Crystal record: Sc3AuGa3Si2 (P-62m)

This crystal was derived from Sc3NiGa3Si2 (P-62m) by replacing Ni by Au.

How was it computed?
We optimised the atoms and lattice with plane-wave r2SCAN in our DFT code, keeping the symmetry. For comparison we relaxed it with PBEsol (our DFT code).

Computing times, on virtual CPUs of a shared AMD EPYC server
Method | k-points | One run
r2SCAN (our DFT code) | 6×6×8 | 69 s on 1 CPU
PBEsol (our DFT code) | 6×6×8 | 38 s on 1 CPU
r2SCAN-L (VASP) | 6×6×8 | not given
LAK (VASP) | 6×6×8 | not given
HSE06 (our DFT code) | 6×6×8 | 75 s on 6 CPUs
One run is the wall time to compute the 9-atom cell from scratch, at fixed geometry with those k-points, plus any analysis of its bands, orbitals and charges, which differs between methods.

The resistivity is only the part that phonons cause in a perfect, ordered crystal, by the Boltzmann equation with harmonic phonons and no thermal expansion. In tests, half of 74 compounds measured 1.1 to 2 times r2SCAN's value, or 1.2 to 2.1 times PBEsol's, in part from their defects. A quarter measured more, carbides often several times as much, and a few about a third less than was computed. Spin-orbit coupling is left out, and can matter with Au: in tests with Ta, W, Re, Ir and Pt, leaving it out put the resistivity 4 to 36% low. With a mean free path under about 3 nm a real metal's resistivity begins to saturate. That is left out, and may be why PBEsol puts titanium's and vanadium's about 25% high. Vanadium's is 60% high in r2SCAN, which makes its coupling too strong. The mean over directions is the inverse of the mean conductivity, and is near a polycrystal's value.

Where are the atoms?
The crystal is hexagonal (P-62m). Its primitive cell in extended XYZ format, in Å:
9
Lattice="6.671 0 0 -3.3355 5.7773 0 0 0 4.0596" pbc="T T T"
Si 0 3.852 2.03
Si 3.336 1.926 2.03
Sc 2.806 0 0
Sc 1.932 3.347 0
Sc -1.403 2.43 0
Au 0 0 0
Ga 4.962 0 2.03
Ga 0.854 1.48 2.03
Ga -2.481 4.297 2.03

What is known of its stability?
At 0 K, r2SCAN finds no imaginary vibration in a supercell of 108 atoms.

What does the calculation predict?
Method | Formation energy (eV/atom) | Volume per atom (Å³) | Resistivity from phonons at 300 K (mean over directions), in μΩ cm | Bulk modulus (GPa)
r2SCAN | −0.646 | 17.38 | 80.0 | n/a
PBEsol | −0.668 | 17.04 | 70.2 | 102

It has no band gap in r2SCAN. It has none in HSE06 either.